Computed properties of Ba2Pb2SbSe2Br (I4/mmm)

This crystal was derived from Ba4SbSe2Br (I4/mmm) by replacing 50% of the Ba by Pb in an ordered pattern.

How was it computed?
Structure relaxed by r2SCAN in our DFT code. Relaxed separately: the hybrid HSE06 (our DFT code) and PBEsol (our DFT code).

Computing times, on virtual CPUs of a shared AMD EPYC server
Method | k-points | One run
r2SCAN (our DFT code) | 7×7×7 | 1.8 min on 1 CPU
r2SCAN (VASP) | 7×7×7 | not given
PBEsol (our DFT code) | 7×7×7 | 59 s on 1 CPU
r2SCAN+rVV10 (VASP) | 7×7×7 | not given
HSE06 (our DFT code) | 7×7×7 | 47 s on 16 CPUs
HISS (our DFT code) | 3×3×3 | 39 s on 2 CPUs
One run is the wall time to compute the 8-atom cell from scratch, at fixed geometry with those k-points, plus any analysis of its bands, orbitals and charges, which differs between methods. Semilocal runs correct the energies, forces and stresses of HISS (our DFT code) for a coarse k-mesh, and a single run's time leaves them out.

A machine-learned potential finds that this structure, once disturbed, distorts and gains at least 31 meV per atom. Spin-orbit coupling is left out of the properties listed below, though the crystal holds Pb and Sb. The formation energy's elemental references include the Br2 molecule.

Where are the atoms?
data_Ba2Pb2SbSe2Br
_symmetry_space_group_name_H-M 'I4/mmm'
_symmetry_Int_Tables_number 139
_cell_length_a 6.643
_cell_length_b 6.643
_cell_length_c 13.099
_cell_angle_alpha 90
_cell_angle_beta 90
_cell_angle_gamma 90
loop_
_atom_site_label
_atom_site_fract_x
_atom_site_fract_y
_atom_site_fract_z
Se1 0 0.5 0.25
Br1 0 0 0.5
Sb1 0 0 0
Ba1 0 0.5 0
Pb1 0 0 0.2275

What is known of its stability?
At 0 K, r2SCAN finds it unstable, with imaginary vibration at the zone centre (down to 75i cm⁻¹).

What does the calculation predict?
Property | Method and value
Band gap (eV) | r2SCAN gives 0.57, HSE06 gives 0.80, PBEsol gives 0.11
Formation energy (eV/atom) | r2SCAN gives −1.297, HSE06 gives −1.208, PBEsol gives −1.087
Volume per atom (Å³) | r2SCAN gives 36.13, HSE06 gives 35.98, PBEsol gives 34.47
Harmonic-mean electron mass (m_e) | r2SCAN gives 0.195, HSE06 gives 0.187

In r2SCAN the gap is indirect; the valence edge is mainly Sb p; the conduction edge is mainly Pb p. HLE16 in the program VASP disagrees on the band gap, giving 1.06 eV.